Magnetic moments of Sc5Ni2In4 (Pbam)

The starting structure is Materials Project mp-603576.

VASP relaxed the atoms and the lattice in PBE, with PBE PAW potentials (Sc_sv, Ni_pv, In_d), a 520 eV cutoff, Gaussian smearing of 0.1 eV and 4×2×8 k-points along the computed cell's own vectors. The spins are collinear and spin–orbit coupling is left out, so no moment has an orbital part. An atom's moment is the part within a sphere round it, so the atoms' moments needn't add up to the cell's.

Computing times, on virtual CPUs of a shared server
Method | k-points | Work | Runs | Total CPU time
PBE (VASP) | 4×2×8 | 1 cell of 22 atoms, relaxed | 4 | 16 h
A total includes any relaxation, mostly from another method's geometry, and further runs for band edges, spin states, other properties or references, whose cells and meshes can differ.

The PBE formation energy is against the pure elements, each relaxed by the same method, and has no fitted corrections. In a test on known compounds, such values lay typically 0.05 eV per atom from measured enthalpies, and over 0.18 in one case of ten. It doesn't show whether the crystal is stable against other compounds.

The crystal is orthorhombic, Pbam (No. 55), with a = 7.586 Å, b = 17.208 Å, c = 3.382 Å. These and the sites are of the conventional cell, and the computed one has 22 atoms.

Element | Site | Position | Spin moment in PBE (μB)
Sc | 4h | 0.3770, 0.4129, 1/2 | 0.00
Sc | 2d | 0, 1/2, 1/2 | 0.01
Sc | 4h | 0.2462, 0.2207, 1/2 | 0.00
Ni | 4g | 0.4605, 0.3050, 0 | 0.00
In | 4g | 0.2011, 0.0671, 0 | 0.00
In | 4g | 0.0708, 0.3484, 0 | 0.00

Property | Method and value
Net spin moment of the 22-atom cell | PBE gives 0.06 μB
Formation energy | PBE gives −0.530 eV/atom
Volume | PBE gives 20.07 Å³ per atom

In PBE the state given has no atom with a moment of 0.1 μB or more, and no gap or one of under 0.1 eV. Its spins started with sizes of 1.5 μB on Ni. The crystal was first relaxed from a start with parallel spins, and two other patterns of signs were then tried at that geometry. Both ended with much the same moments as the first. An order that wasn't tried may lie lower. The relaxation kept the symmetry of the atoms and their starting spins. Any distortions of under 0.02 Å were then averaged out.